Relaxed structures: InGa2AlAs4

In InGa2AlAs4, one Ga atom in 8 (site 2 of 2) was replaced by Ge or Sn. All runs used one cell of 32 atoms, in which the atoms and the lattice relaxed.

InGa2AlAs4 (P1), relaxed in LDA (GPAW):
32
Lattice="-6.7102 -6.0663 -0.0003 -5.4917 2.0234 -6.9173 7.9297 -2.0219 -6.9147" pbc="T T T"
As -3.789 -4.044 -12.559
In -1.234 -4.043 -12.106
As -0.547 -2.02 -10.69
Al -4.855 -4.044 -10.342
Al 1.855 -2.022 -10.341
As -4.24 -6.066 -9.078
As 2.471 -4.044 -9.077
As -4.24 -2.021 -9.078
Ga -1.83 -6.065 -8.641
Ga -8.541 -4.042 -8.642
Ga -1.83 -2.02 -8.641
As -1.19 -4.042 -7.434
As -7.9 -2.02 -7.435
As 5.521 -2.02 -7.433
As -1.19 0.002 -7.434
Ga 1.204 -4.045 -6.957
Ga -5.506 -2.023 -6.958
Ga 1.204 -0.001 -6.957
As -5.008 -4.045 -5.643
As 1.702 -2.023 -5.642
As -5.008 0 -5.644
In -2.453 -4.043 -5.19
In 4.257 -2.022 -5.189
In -2.454 0.001 -5.191
As -1.766 -6.065 -3.773
As -8.477 -4.043 -3.775
As -1.766 -2.021 -3.774
Al -6.074 -4.044 -3.426
Al 0.636 -2.023 -3.425
As -5.459 -6.066 -2.162
Ga -3.049 -2.021 -1.725
Ga -0.015 -0.001 -0.041

Ge substituting for Ga (site 2 of 2) in InGa2AlAs4 (P1), 1 in 8, relaxed in LDA (GPAW):
32
Lattice="-6.7244 -6.0855 0.0034 -5.5159 2.0481 -6.9405 7.9533 -2.0315 -6.9244" pbc="T T T"
As -3.804 -4.037 -12.584
In -1.246 -4.027 -12.128
As -0.547 -2.001 -10.717
Al -4.873 -4.021 -10.37
Al 1.858 -2.026 -10.371
As -4.287 -6.063 -9.097
As 2.479 -4.046 -9.096
As -4.262 -2.006 -9.095
Ge -1.828 -6.083 -8.657
Ga -8.565 -4.041 -8.657
Ga -1.845 -2.001 -8.673
As -7.933 -2.009 -7.451
As -1.182 -4.03 -7.444
As 5.556 -2.049 -7.443
As -1.205 0.017 -7.444
Ga 1.23 -4.064 -6.967
Ga -5.534 -2.011 -6.971
Ga 1.189 0.01 -6.947
As -5.042 -4.039 -5.65
As 1.702 -2.028 -5.657
As -5.038 0.023 -5.664
In -2.478 -4.079 -5.194
In 4.262 -2.025 -5.196
In -2.479 -0.018 -5.2
As -1.762 -6.092 -3.771
As -8.489 -4.046 -3.803
As -1.759 -2.042 -3.796
Al -6.075 -4.053 -3.416
Al 0.644 -2.033 -3.432
As -5.465 -6.087 -2.169
Ga -3.055 -2.046 -1.75
Ga -6.712 -6.079 -0.039

Sn substituting for Ga (site 2 of 2) in InGa2AlAs4 (P1), 1 in 8, relaxed in LDA (GPAW):
32
Lattice="-6.7614 -6.0936 -0.0027 -5.5437 2.0409 -6.9672 8.0054 -2.0505 -6.9683" pbc="T T T"
As -3.827 -4.062 -12.653
In -1.257 -4.049 -12.236
As -0.562 -2.058 -10.771
Al -4.918 -4.019 -10.44
Al 1.845 -2.061 -10.443
As -4.423 -6.088 -9.171
As 2.505 -4.067 -9.15
As -4.282 -2.02 -9.138
Sn -1.831 -6.122 -8.713
Ga -8.609 -4.067 -8.706
Ga -1.855 -2.013 -8.723
As -7.964 -2.04 -7.499
As -1.213 -0.004 -7.491
As -1.143 -3.966 -7.417
As 5.626 -2.179 -7.408
Ga 1.275 -4.057 -7
Ga -5.561 -2.015 -7.01
Ga 1.175 0.005 -6.97
As -5.05 -4.047 -5.693
As 1.729 -2.025 -5.674
As -5.057 0.007 -5.676
In -2.491 -4.069 -5.202
In 4.289 -2.047 -5.188
In -2.49 -0.052 -5.25
As -8.465 -4.063 -3.935
As -1.777 -6.097 -3.802
As -1.756 -2.038 -3.799
Al -6.074 -4.056 -3.453
Al 0.654 -2.033 -3.45
As -5.491 -6.094 -2.183
Ga -3.071 -2.078 -1.765
Ga -6.724 -6.094 -0.036
